Relaxed structures: GeSi5C6

Biaxial strain was applied to GeSi5C6 in the (0001) plane. Positive strain is tensile. The atoms and the rest of the lattice relaxed, so that the only stress is the imposed one.

GeSi5C6 (P3m1), -1.5% biaxial strain in the (0001) plane, relaxed in PBE:
{"group": "P3m1", "cell": {"a": 3.075, "c": 15.373}, "sites": [["C", "1a", 0, 0, 0.3773], ["C", "1a", 0, 0, 0.8719], ["C", "1b", "1/3", "2/3", 0.0366], ["C", "1b", "1/3", "2/3", 0.7073], ["C", "1c", "2/3", "1/3", 0.214], ["C", "1c", "2/3", "1/3", 0.5426], ["Ge", "1b", "1/3", "2/3", 0.1666], ["Si", "1a", 0, 0, 0.501], ["Si", "1a", 0, 0, 0.9957], ["Si", "1b", "1/3", "2/3", 0.8307], ["Si", "1c", "2/3", "1/3", 0.3363], ["Si", "1c", "2/3", "1/3", 0.666]]}

GeSi5C6 (P3m1), -3% biaxial strain in the (0001) plane, relaxed in PBE:
{"group": "P3m1", "cell": {"a": 3.028, "c": 15.424}, "sites": [["C", "1a", 0, 0, 0.3778], ["C", "1a", 0, 0, 0.8723], ["C", "1b", "1/3", "2/3", 0.0369], ["C", "1b", "1/3", "2/3", 0.7077], ["C", "1c", "2/3", "1/3", 0.2145], ["C", "1c", "2/3", "1/3", 0.543], ["Ge", "1b", "1/3", "2/3", 0.1661], ["Si", "1a", 0, 0, 0.5008], ["Si", "1a", 0, 0, 0.9953], ["Si", "1b", "1/3", "2/3", 0.8303], ["Si", "1c", "2/3", "1/3", 0.336], ["Si", "1c", "2/3", "1/3", 0.6657]]}

GeSi5C6 (P3m1), -4.5% biaxial strain in the (0001) plane, relaxed in PBE:
{"group": "P3m1", "cell": {"a": 2.981, "c": 15.48}, "sites": [["C", "1a", 0, 0, 0.3783], ["C", "1a", 0, 0, 0.8727], ["C", "1b", "1/3", "2/3", 0.0372], ["C", "1b", "1/3", "2/3", 0.7081], ["C", "1c", "2/3", "1/3", 0.2149], ["C", "1c", "2/3", "1/3", 0.5434], ["Ge", "1b", "1/3", "2/3", 0.1655], ["Si", "1a", 0, 0, 0.5004], ["Si", "1a", 0, 0, 0.9949], ["Si", "1b", "1/3", "2/3", 0.8299], ["Si", "1c", "2/3", "1/3", 0.3357], ["Si", "1c", "2/3", "1/3", 0.6653]]}

GeSi5C6 (P3m1), -4.5% biaxial strain in the (0001) plane, other dimensions held, relaxed in PBE:
{"group": "P3m1", "cell": {"a": 2.981, "c": 15.324}, "sites": [["C", "1a", 0, 0, 0.3781], ["C", "1a", 0, 0, 0.8725], ["C", "1b", "1/3", "2/3", 0.0371], ["C", "1b", "1/3", "2/3", 0.7079], ["C", "1c", "2/3", "1/3", 0.2148], ["C", "1c", "2/3", "1/3", 0.5433], ["Ge", "1b", "1/3", "2/3", 0.1656], ["Si", "1a", 0, 0, 0.5006], ["Si", "1a", 0, 0, 0.995], ["Si", "1b", "1/3", "2/3", 0.8301], ["Si", "1c", "2/3", "1/3", 0.3358], ["Si", "1c", "2/3", "1/3", 0.6654]]}
